Relaxed structures: MgCdHgS3

In MgCdHgS3, one Cd atom in 8 (site 1 of 2) was replaced by Al or In. All runs used one cell of 48 atoms, in which the atoms and the lattice relaxed.

MgCdHgS3 (P3m1), relaxed in SG4 (VASP):
{"group": "P3m1", "cell": {"a": 4.101, "c": 19.933}, "sites": [["Cd", "1b", "1/3", "2/3", 0.164], ["Cd", "1c", "2/3", "1/3", 0.8359], ["Hg", "1b", "1/3", "2/3", 0.6653], ["Hg", "1c", "2/3", "1/3", 0.3364], ["Mg", "1a", 0, 0, 0.4982], ["Mg", "1a", 0, 0, 0.9985], ["S", "1a", 0, 0, 0.1209], ["S", "1a", 0, 0, 0.6207], ["S", "1b", "1/3", "2/3", 0.2907], ["S", "1b", "1/3", "2/3", 0.7927], ["S", "1c", "2/3", "1/3", 0.4639], ["S", "1c", "2/3", "1/3", 0.9629]]}

MgCdHgS3 (P3m1), relaxed in r2SCAN+D4+SOC (our DFT code):
{"group": "P3m1", "cell": {"a": 4.103, "c": 20.003}, "sites": [["Cd", "1b", "1/3", "2/3", 0.1643], ["Cd", "1c", "2/3", "1/3", 0.8356], ["Hg", "1b", "1/3", "2/3", 0.6633], ["Hg", "1c", "2/3", "1/3", 0.3347], ["Mg", "1a", 0, 0, 0.0013], ["Mg", "1a", 0, 0, 0.5017], ["S", "1a", 0, 0, 0.3797], ["S", "1a", 0, 0, 0.8794], ["S", "1b", "1/3", "2/3", 0.0372], ["S", "1b", "1/3", "2/3", 0.536], ["S", "1c", "2/3", "1/3", 0.2078], ["S", "1c", "2/3", "1/3", 0.7091]]}

MgCdHgS3 (P3m1), relaxed in HSE06 (our DFT code):
{"group": "P3m1", "cell": {"a": 4.125, "c": 20.112}, "sites": [["Cd", "1b", "1/3", "2/3", 0.8358], ["Cd", "1c", "2/3", "1/3", 0.1642], ["Hg", "1b", "1/3", "2/3", 0.3347], ["Hg", "1c", "2/3", "1/3", 0.6636], ["Mg", "1a", 0, 0, 0.0011], ["Mg", "1a", 0, 0, 0.5014], ["S", "1a", 0, 0, 0.3795], ["S", "1a", 0, 0, 0.8793], ["S", "1b", "1/3", "2/3", 0.2077], ["S", "1b", "1/3", "2/3", 0.7092], ["S", "1c", "2/3", "1/3", 0.0372], ["S", "1c", "2/3", "1/3", 0.5363]]}

Al substituting for Cd (site 1 of 2) in MgCdHgS3 (P3m1), 1 in 8, relaxed in r2SCAN (our DFT code):
{"group": "P3m1", "cell": {"a": 8.241, "c": 20.075}, "sites": [["Al", "1a", 0, 0, 0.8363], ["Cd", "1c", "2/3", "1/3", 0.16], ["Cd", "3d", 0.0052, 0.5026, 0.8346], ["Cd", "3d", 0.1665, 0.333, 0.1655], ["Hg", "1a", 0, 0, 0.3354], ["Hg", "1c", "2/3", "1/3", 0.6595], ["Hg", "3d", 0.0001, 0.5001, 0.3345], ["Hg", "3d", 0.1671, 0.3342, 0.6658], ["Mg", "1b", "1/3", "2/3", 0.0044], ["Mg", "1b", "1/3", "2/3", 0.5025], ["Mg", "3d", 0.3273, 0.1637, 0.0006], ["Mg", "3d", 0.3317, 0.1658, 0.501], ["S", "1a", 0, 0, 0.2071], ["S", "1a", 0, 0, 0.724], ["S", "1b", "1/3", "2/3", 0.3802], ["S", "1b", "1/3", "2/3", 0.8825], ["S", "1c", "2/3", "1/3", 0.0293], ["S", "1c", "2/3", "1/3", 0.5337], ["S", "3d", 0.1658, 0.3315, 0.5381], ["S", "3d", 0.1663, 0.3327, 0.0369], ["S", "3d", 0.3053, 0.1526, 0.8759], ["S", "3d", 0.3333, 0.1667, 0.3793], ["S", "3d", 0.5014, 0.0027, 0.2056], ["S", "3d", 0.5021, 0.0043, 0.7106]]}

Al substituting for Cd (site 1 of 2) in MgCdHgS3 (P3m1), 1 in 8, relaxed in PBEsol (our DFT code):
{"group": "P3m1", "cell": {"a": 8.198, "c": 19.888}, "sites": [["Al", "1a", 0, 0, 0.8353], ["Cd", "1c", "2/3", "1/3", 0.1606], ["Cd", "3d", 0.0052, 0.5026, 0.8348], ["Cd", "3d", 0.1665, 0.3329, 0.1658], ["Hg", "1a", 0, 0, 0.3356], ["Hg", "1c", "2/3", "1/3", 0.6604], ["Hg", "3d", 0.0002, 0.5001, 0.3345], ["Hg", "3d", 0.1675, 0.335, 0.6663], ["Mg", "1b", "1/3", "2/3", 0.0048], ["Mg", "1b", "1/3", "2/3", 0.5026], ["Mg", "3d", 0.3277, 0.1638, 0.0007], ["Mg", "3d", 0.3317, 0.1658, 0.5012], ["S", "1a", 0, 0, 0.2073], ["S", "1a", 0, 0, 0.7214], ["S", "1b", "1/3", "2/3", 0.3792], ["S", "1b", "1/3", "2/3", 0.8818], ["S", "1c", "2/3", "1/3", 0.0302], ["S", "1c", "2/3", "1/3", 0.5344], ["S", "3d", 0.1658, 0.3317, 0.5388], ["S", "3d", 0.1663, 0.3326, 0.0374], ["S", "3d", 0.3074, 0.1537, 0.875], ["S", "3d", 0.3335, 0.1667, 0.3784], ["S", "3d", 0.5012, 0.0025, 0.2058], ["S", "3d", 0.5021, 0.0041, 0.7103]]}

Al substituting for Cd (site 1 of 2) in MgCdHgS3 (P3m1), 1 in 8, relaxed in SG4 (VASP):
{"group": "P3m1", "cell": {"a": 8.199, "c": 19.881}, "sites": [["Al", "1a", 0, 0, 0.8356], ["Cd", "1c", "2/3", "1/3", 0.1598], ["Cd", "3d", 0.0053, 0.5026, 0.8351], ["Cd", "3d", 0.1664, 0.3329, 0.1656], ["Hg", "1a", 0, 0, 0.3361], ["Hg", "1c", "2/3", "1/3", 0.6596], ["Hg", "3d", 0.0002, 0.5001, 0.3348], ["Hg", "3d", 0.1675, 0.3349, 0.6663], ["Mg", "1b", "1/3", "2/3", 0.0051], ["Mg", "1b", "1/3", "2/3", 0.5027], ["Mg", "3d", 0.3273, 0.1636, 0.0006], ["Mg", "3d", 0.3314, 0.1657, 0.5013], ["S", "1a", 0, 0, 0.2075], ["S", "1a", 0, 0, 0.722], ["S", "1b", "1/3", "2/3", 0.3795], ["S", "1b", "1/3", "2/3", 0.8824], ["S", "1c", "2/3", "1/3", 0.0292], ["S", "1c", "2/3", "1/3", 0.5336], ["S", "3d", 0.1658, 0.3317, 0.5385], ["S", "3d", 0.1663, 0.3325, 0.0369], ["S", "3d", 0.3065, 0.1532, 0.8751], ["S", "3d", 0.3336, 0.1668, 0.3788], ["S", "3d", 0.5014, 0.0028, 0.2058], ["S", "3d", 0.5023, 0.0046, 0.7103]]}

Al substituting for Cd (site 1 of 2) in MgCdHgS3 (P3m1), 1 in 8, relaxed in r2SCAN+D4+SOC (our DFT code):
{"group": "P3m1", "cell": {"a": 8.204, "c": 19.95}, "sites": [["Al", "1a", 0, 0, 0.8358], ["Cd", "1c", "2/3", "1/3", 0.1601], ["Cd", "3d", 0.0048, 0.5024, 0.8345], ["Cd", "3d", 0.1665, 0.333, 0.1659], ["Hg", "1a", 0, 0, 0.336], ["Hg", "1c", "2/3", "1/3", 0.6594], ["Hg", "3d", 0.0001, 0.5001, 0.3349], ["Hg", "3d", 0.1671, 0.3342, 0.6657], ["Mg", "1b", "1/3", "2/3", 0.0046], ["Mg", "1b", "1/3", "2/3", 0.5027], ["Mg", "3d", 0.3273, 0.1636, 0.0006], ["Mg", "3d", 0.3317, 0.1658, 0.5012], ["S", "1a", 0, 0, 0.2078], ["S", "1a", 0, 0, 0.723], ["S", "1b", "1/3", "2/3", 0.3799], ["S", "1b", "1/3", "2/3", 0.8823], ["S", "1c", "2/3", "1/3", 0.0292], ["S", "1c", "2/3", "1/3", 0.5336], ["S", "3d", 0.1658, 0.3316, 0.538], ["S", "3d", 0.1663, 0.3326, 0.037], ["S", "3d", 0.3055, 0.1528, 0.8756], ["S", "3d", 0.3335, 0.1667, 0.3791], ["S", "3d", 0.5015, 0.0029, 0.2061], ["S", "3d", 0.5021, 0.0043, 0.71]]}

Al substituting for Cd (site 1 of 2) in MgCdHgS3 (P3m1), 1 in 8, relaxed in HSE06 (our DFT code):
{"group": "P3m1", "cell": {"a": 8.246, "c": 20.068}, "sites": [["Al", "1a", 0, 0, 0.836], ["Cd", "1c", "2/3", "1/3", 0.1607], ["Cd", "3d", 0.0055, 0.5028, 0.8342], ["Cd", "3d", 0.1665, 0.333, 0.1655], ["Hg", "1a", 0, 0, 0.3358], ["Hg", "1c", "2/3", "1/3", 0.6604], ["Hg", "3d", 0, 0.5, 0.335], ["Hg", "3d", 0.1672, 0.3343, 0.6658], ["Mg", "1b", "1/3", "2/3", 0.004], ["Mg", "1b", "1/3", "2/3", 0.5024], ["Mg", "3d", 0.3273, 0.1636, 0.0004], ["Mg", "3d", 0.332, 0.166, 0.501], ["S", "1a", 0, 0, 0.2075], ["S", "1a", 0, 0, 0.7234], ["S", "1b", "1/3", "2/3", 0.3798], ["S", "1b", "1/3", "2/3", 0.8821], ["S", "1c", "2/3", "1/3", 0.0299], ["S", "1c", "2/3", "1/3", 0.5344], ["S", "3d", 0.1657, 0.3314, 0.5383], ["S", "3d", 0.1663, 0.3327, 0.037], ["S", "3d", 0.3053, 0.1526, 0.8755], ["S", "3d", 0.3334, 0.1667, 0.3791], ["S", "3d", 0.5012, 0.0023, 0.2061], ["S", "3d", 0.5018, 0.0036, 0.71]]}

In substituting for Cd (site 1 of 2) in MgCdHgS3 (P3m1), 1 in 8, relaxed in r2SCAN (our DFT code):
{"group": "P3m1", "cell": {"a": 8.27, "c": 20.146}, "sites": [["Cd", "1c", "2/3", "1/3", 0.1646], ["Cd", "3d", 0.0047, 0.5024, 0.8343], ["Cd", "3d", 0.1666, 0.3332, 0.1656], ["Hg", "1a", 0, 0, 0.3352], ["Hg", "1c", "2/3", "1/3", 0.6612], ["Hg", "3d", 0.1688, 0.3376, 0.6623], ["Hg", "3d", 0.5001, 0.0002, 0.3349], ["In", "1a", 0, 0, 0.8358], ["Mg", "1b", "1/3", "2/3", 0.0034], ["Mg", "1b", "1/3", "2/3", 0.5003], ["Mg", "3d", 0.332, 0.166, 0.0039], ["Mg", "3d", 0.3331, 0.1666, 0.5003], ["S", "1a", 0, 0, 0.207], ["S", "1a", 0, 0, 0.7126], ["S", "1b", "1/3", "2/3", 0.3788], ["S", "1b", "1/3", "2/3", 0.8813], ["S", "1c", "2/3", "1/3", 0.0358], ["S", "1c", "2/3", "1/3", 0.5348], ["S", "3d", 0.1665, 0.333, 0.5354], ["S", "3d", 0.1666, 0.3332, 0.0374], ["S", "3d", 0.3303, 0.1651, 0.8801], ["S", "3d", 0.3334, 0.1667, 0.3789], ["S", "3d", 0.5003, 0.0005, 0.2066], ["S", "3d", 0.5009, 0.0019, 0.7099]]}

In substituting for Cd (site 1 of 2) in MgCdHgS3 (P3m1), 1 in 8, relaxed in PBEsol (our DFT code):
{"group": "P3m1", "cell": {"a": 8.227, "c": 19.948}, "sites": [["Cd", "1c", "2/3", "1/3", 0.1652], ["Cd", "3d", 0.0045, 0.5022, 0.8343], ["Cd", "3d", 0.1666, 0.3332, 0.1659], ["Hg", "1a", 0, 0, 0.3353], ["Hg", "1c", "2/3", "1/3", 0.662], ["Hg", "3d", 0.1688, 0.3376, 0.663], ["Hg", "3d", 0.5001, 0.0002, 0.3351], ["In", "1a", 0, 0, 0.8354], ["Mg", "1b", "1/3", "2/3", 0.0035], ["Mg", "1b", "1/3", "2/3", 0.5004], ["Mg", "3d", 0.3323, 0.1662, 0.004], ["Mg", "3d", 0.3332, 0.1666, 0.5006], ["S", "1a", 0, 0, 0.2071], ["S", "1a", 0, 0, 0.7107], ["S", "1b", "1/3", "2/3", 0.3778], ["S", "1b", "1/3", "2/3", 0.8802], ["S", "1c", "2/3", "1/3", 0.0367], ["S", "1c", "2/3", "1/3", 0.5355], ["S", "3d", 0.1665, 0.3331, 0.536], ["S", "3d", 0.1666, 0.3333, 0.0378], ["S", "3d", 0.3324, 0.1662, 0.8792], ["S", "3d", 0.3334, 0.1667, 0.378], ["S", "3d", 0.5002, 0.0004, 0.2068], ["S", "3d", 0.5008, 0.0016, 0.7094]]}

In substituting for Cd (site 1 of 2) in MgCdHgS3 (P3m1), 1 in 8, relaxed in SG4 (VASP):
{"group": "P3m1", "cell": {"a": 8.228, "c": 19.954}, "sites": [["Cd", "1c", "2/3", "1/3", 0.1647], ["Cd", "3d", 0.0046, 0.5023, 0.8345], ["Cd", "3d", 0.1666, 0.3332, 0.1657], ["Hg", "1a", 0, 0, 0.3357], ["Hg", "1c", "2/3", "1/3", 0.6615], ["Hg", "3d", 0.1688, 0.3376, 0.6627], ["Hg", "3d", 0.5001, 0.0002, 0.3353], ["In", "1a", 0, 0, 0.8356], ["Mg", "1b", "1/3", "2/3", 0.0036], ["Mg", "1b", "1/3", "2/3", 0.5005], ["Mg", "3d", 0.3321, 0.166, 0.0041], ["Mg", "3d", 0.3331, 0.1665, 0.5006], ["S", "1a", 0, 0, 0.2072], ["S", "1a", 0, 0, 0.7112], ["S", "1b", "1/3", "2/3", 0.3783], ["S", "1b", "1/3", "2/3", 0.8808], ["S", "1c", "2/3", "1/3", 0.0359], ["S", "1c", "2/3", "1/3", 0.5349], ["S", "3d", 0.1665, 0.333, 0.5356], ["S", "3d", 0.1666, 0.3333, 0.0373], ["S", "3d", 0.3315, 0.1658, 0.8796], ["S", "3d", 0.3335, 0.1667, 0.3784], ["S", "3d", 0.5002, 0.0005, 0.2068], ["S", "3d", 0.5009, 0.0018, 0.7094]]}

In substituting for Cd (site 1 of 2) in MgCdHgS3 (P3m1), 1 in 8, relaxed in r2SCAN+D4+SOC (our DFT code):
{"group": "P3m1", "cell": {"a": 8.233, "c": 20.025}, "sites": [["Cd", "1c", "2/3", "1/3", 0.165], ["Cd", "3d", 0.0045, 0.5023, 0.834], ["Cd", "3d", 0.1666, 0.3332, 0.166], ["Hg", "1a", 0, 0, 0.3357], ["Hg", "1c", "2/3", "1/3", 0.661], ["Hg", "3d", 0.1687, 0.3374, 0.6622], ["Hg", "3d", 0.5001, 0.0002, 0.3353], ["In", "1a", 0, 0, 0.8354], ["Mg", "1b", "1/3", "2/3", 0.0035], ["Mg", "1b", "1/3", "2/3", 0.5003], ["Mg", "3d", 0.3321, 0.166, 0.004], ["Mg", "3d", 0.3331, 0.1666, 0.5004], ["S", "1a", 0, 0, 0.2076], ["S", "1a", 0, 0, 0.7117], ["S", "1b", "1/3", "2/3", 0.3785], ["S", "1b", "1/3", "2/3", 0.8811], ["S", "1c", "2/3", "1/3", 0.036], ["S", "1c", "2/3", "1/3", 0.5347], ["S", "3d", 0.1665, 0.333, 0.5353], ["S", "3d", 0.1666, 0.3333, 0.0375], ["S", "3d", 0.3306, 0.1653, 0.8799], ["S", "3d", 0.3334, 0.1667, 0.3787], ["S", "3d", 0.5003, 0.0006, 0.2072], ["S", "3d", 0.5009, 0.0018, 0.7092]]}

In substituting for Cd (site 1 of 2) in MgCdHgS3 (P3m1), 1 in 8, relaxed in HSE06 (our DFT code):
{"group": "P3m1", "cell": {"a": 8.275, "c": 20.141}, "sites": [["Cd", "1c", "2/3", "1/3", 0.1648], ["Cd", "3d", 0.0047, 0.5024, 0.834], ["Cd", "3d", 0.1666, 0.3333, 0.1657], ["Hg", "1a", 0, 0, 0.3355], ["Hg", "1c", "2/3", "1/3", 0.6615], ["Hg", "3d", 0.1687, 0.3374, 0.6626], ["Hg", "3d", 0.5001, 0.0001, 0.3353], ["In", "1a", 0, 0, 0.8358], ["Mg", "1b", "1/3", "2/3", 0.003], ["Mg", "1b", "1/3", "2/3", 0.5003], ["Mg", "3d", 0.332, 0.166, 0.0035], ["Mg", "3d", 0.3332, 0.1666, 0.5003], ["S", "1a", 0, 0, 0.2074], ["S", "1a", 0, 0, 0.7126], ["S", "1b", "1/3", "2/3", 0.3786], ["S", "1b", "1/3", "2/3", 0.8809], ["S", "1c", "2/3", "1/3", 0.036], ["S", "1c", "2/3", "1/3", 0.5351], ["S", "3d", 0.1664, 0.3328, 0.5358], ["S", "3d", 0.1666, 0.3332, 0.0375], ["S", "3d", 0.3296, 0.1648, 0.8796], ["S", "3d", 0.3333, 0.1667, 0.3787], ["S", "3d", 0.5002, 0.0005, 0.2071], ["S", "3d", 0.5008, 0.0016, 0.7093]]}
